Computed properties of SnSb2O6 (C2/c)

This crystal was built from SnNb2O6 (C2/c) by replacing Nb by Sb.

How was it computed?
The geometry is from r2SCAN (VASP, 520 eV cutoff) under symmetry constraints. Single-point runs followed with the hybrid HSE06 (VASP). Values from PBEsol (GPAW) follow a separate relaxation.

Computing times, on virtual CPUs of a shared Intel Xeon server
Method | k-points | One run
r2SCAN (VASP) | 5×5×4 | not given
PBEsol (GPAW) | 5×5×4 | 4.5 min on 8 CPUs
r2SCAN+rVV10 (VASP) | 5×5×4 | not given
mBEEF (VASP) | 5×5×4 | not given
HSE06 (VASP) | 3×3×2 | not given
One run is the wall time to compute the 18-atom cell from scratch, at fixed geometry with those k-points, plus any analysis of its bands, orbitals and charges, which differs between methods.

Spin-orbit coupling is left out of the properties listed below, though the crystal holds Sb. Optical values are for the mean permittivity over polarisations, from direct transitions, broadened by 0.1 eV or more, and lack excitons, local fields and phonons. They have a k-mesh of their own (8×8×6), which can leave them a few per cent off.

Where are the atoms?
data_SnSb2O6
_symmetry_space_group_name_H-M 'C2/c'
_symmetry_Int_Tables_number 15
_cell_length_a 17.197
_cell_length_b 4.851
_cell_length_c 5.515
_cell_angle_alpha 90
_cell_angle_beta 90.83
_cell_angle_gamma 90
loop_
_atom_site_label
_atom_site_fract_x
_atom_site_fract_y
_atom_site_fract_z
O1 0.0721 0.0815 0.589
O2 0.36 0.0682 0.0495
O3 0.2189 0.074 0.3517
Sb1 0.3301 0.246 0.3453
Sn1 0 0.2343 0.25

What is known of its stability?
At 0 K, PBEsol in the program VASP finds no imaginary vibration at the zone centre.

What does the calculation predict?
Property | Method and value
Band gap (eV) | r2SCAN gives 0.00, HSE06 gives 0.33, PBEsol gives 0.00
Formation energy (eV/atom) | r2SCAN gives −1.511, PBEsol gives −1.390
Volume per atom (Å³) | r2SCAN gives 12.78, PBEsol gives 12.73
Reflectance at 589 nm (%) | r2SCAN gives 21.3, PBEsol gives 19.2

It has no band gap in r2SCAN. In VASP, PBEsol gives a reflectance at 589 nm of 15.1% (while in GPAW it gives 19.2%).